Relaxed structures: Ca3PbF8

In Ca3PbF8, one F atom in 16 (next to 3 Ca, 6 F and 1 Pb) was replaced by O, S or Cl. All runs used one cell of 24 atoms, in which the atoms and the lattice relaxed.

O substituting for F (next to 3 Ca, 6 F and 1 Pb) in Ca3PbF8 (Cmmm), 1 in 16, spin-polarized, relaxed in PBE (Quantum ESPRESSO):
24
Lattice="0 0 7.9775 -4.5955 -6.4356 0 2.3367 -6.4308 3.9888" pbc="T T T"
F -2.293 -5.679 1.994
F 0.194 -2.413 1.994
Ca -0.005 -0.021 1.994
F -1.28 -8.801 3.92
F -1.089 -4.034 3.906
F -3.49 -7.193 4.01
Ca -1.118 -6.446 3.997
Ca 1.162 -3.229 3.978
F 1.147 -5.594 4.061
F -2.243 -10.442 5.983
Pb 0.029 -9.516 5.983
O 0.061 -7.333 5.983
Ca -4.581 -6.461 5.983
F -2.236 -5.728 5.983
F 0.126 -2.424 5.983
F 1.147 -5.594 7.905
F -1.28 -8.801 8.046
F -3.49 -7.193 7.957
Ca -1.118 -6.446 7.97
Ca 1.162 -3.229 7.988
F -1.089 -4.034 8.06
F -2.333 -10.58 9.972
Pb 0.027 -9.66 9.972
F 0.078 -7.11 9.972

S substituting for F (next to 3 Ca, 6 F and 1 Pb) in Ca3PbF8 (Cmmm), 1 in 16, spin-polarized, relaxed in PBE (Quantum ESPRESSO):
24
Lattice="0 0 7.9575 -5.0907 -6.5736 0 2.3478 -6.3997 3.9788" pbc="T T T"
Ca -4.932 -6.533 1.989
F -2.767 -5.752 1.989
F 0.152 -2.47 1.989
Ca -3.872 -9.795 3.948
F -1.577 -8.921 3.91
F -3.84 -7.39 3.943
Ca -1.69 -6.562 3.867
F -1.284 -4.242 3.877
F 1.477 -5.497 3.959
F -2.627 -10.454 5.968
Pb -0.234 -9.699 5.968
S -0.062 -7.118 5.968
F -2.788 -5.798 5.968
F 0.024 -2.385 5.968
Ca -3.872 -9.795 7.989
F -1.577 -8.921 8.026
F -3.84 -7.39 7.993
F 1.477 -5.497 7.978
Ca -1.69 -6.562 8.069
F -1.284 -4.242 8.059
Ca -2.727 -12.927 9.947
F -2.658 -10.516 9.947
Pb -0.221 -9.695 9.947
F -0.336 -7.066 9.947

Cl substituting for F (next to 3 Ca, 6 F and 1 Pb) in Ca3PbF8 (Cmmm), 1 in 16, relaxed in PBE (Quantum ESPRESSO):
24
Lattice="0 0 8.0201 -5.0094 -6.5315 0 2.386 -6.4117 4.0101" pbc="T T T"
Ca -4.866 -6.467 2.005
F -2.706 -5.763 2.005
Pb -2.41 -3.252 2.005
F -0.058 -2.421 2.005
F -3.729 -7.456 3.922
Ca -1.637 -6.551 3.87
F 1.622 -5.556 3.945
F -1.363 -8.863 4.004
F -1.121 -4.278 3.981
Ca 1.192 -3.284 4.012
F -2.711 -10.451 6.015
Cl -0.081 -6.829 6.015
F -2.822 -5.793 6.015
F -0.048 -2.345 6.015
F -1.363 -8.863 8.026
F -1.121 -4.278 8.05
Ca 1.192 -3.284 8.018
F -3.729 -7.456 8.109
F 1.622 -5.556 8.085
Ca -1.637 -6.551 8.16
F -2.665 -10.329 10.025
Pb -0.148 -9.706 10.025
F -0.259 -7.035 10.025
Ca 2.376 -6.417 10.025
